Hexagonal SrCd2Ag3 from first principles

This crystal was built from SrMg2Ag3 (P6/mmm) by replacing Mg by Cd.

Method
r2SCAN: meta-GGA DFT (our DFT code), gave the structure
PBEsol: plane-wave DFT (our DFT code), relaxed for itself

Computing times, on virtual CPUs of a shared AMD EPYC server
Method | k-points | One run
r2SCAN (our DFT code) | 7×7×8 | 45 s on 1 CPU
PBEsol (our DFT code) | 7×7×8 | 32 s on 1 CPU
TM (VASP) | 7×7×8 | not given
SCAN (GPAW) | 7×7×8 | not given
HSE06 (our DFT code) | 6×6×7 | 50 s on 6 CPUs
HSEsol (our DFT code) | 6×6×7 | 42 s on 6 CPUs
One run is the wall time to compute the 6-atom cell from scratch, at fixed geometry with those k-points, plus any analysis of its bands, orbitals and charges, which differs between methods.

The plasma energy is the unscreened one, from the bands' slopes on the Fermi surface, which was sampled on a fine grid of its own, and not on the k-mesh. It is not the plasmon's energy, which is shifted by transitions between bands. Among metals that have been measured, Drude fits to optical data mostly come within 10% of such values for simple and noble metals. They are up to about 40% lower for transition metals and their compounds, and lower still for strongly correlated ones. The mean over directions is a root mean square. The resistivity is only the part that phonons cause in a perfect, ordered crystal, by the Boltzmann equation with harmonic phonons and no thermal expansion. In tests, half of 74 compounds measured 1.1 to 2 times r2SCAN's value, or 1.2 to 2.1 times PBEsol's, in part from their defects. A quarter measured more, carbides often several times as much, and a few about a third less than was computed. The mean over directions is the inverse of the mean conductivity, and is near a polycrystal's value.

Structure
{"space_group": "P6/mmm (No. 191)", "abc_angstrom": [5.852, 5.852, 4.622], "angles": [90, 90, 120], "sites": [["Cd", "2c", 0.3333, 0.6667, 0], ["Sr", "1a", 0, 0, 0], ["Ag", "3g", 0, 0.5, 0.5]]}

Properties
Property | Method and value
Formation energy (eV/atom) | r2SCAN gives −0.228, PBEsol gives −0.225
Volume per atom (Å³) | r2SCAN gives 22.85, PBEsol gives 22.07
Resistivity from phonons at 300 K (mean over directions), in μΩ cm | r2SCAN gives 10.5, PBEsol gives 9.8
Drude plasma energy (mean over directions), in eV | r2SCAN gives 6.14, PBEsol gives 6.14

It has no band gap in r2SCAN. It has none in HSE06 or HSEsol either.

Stability
At 0 K, r2SCAN finds no imaginary vibration in a supercell of 72 atoms.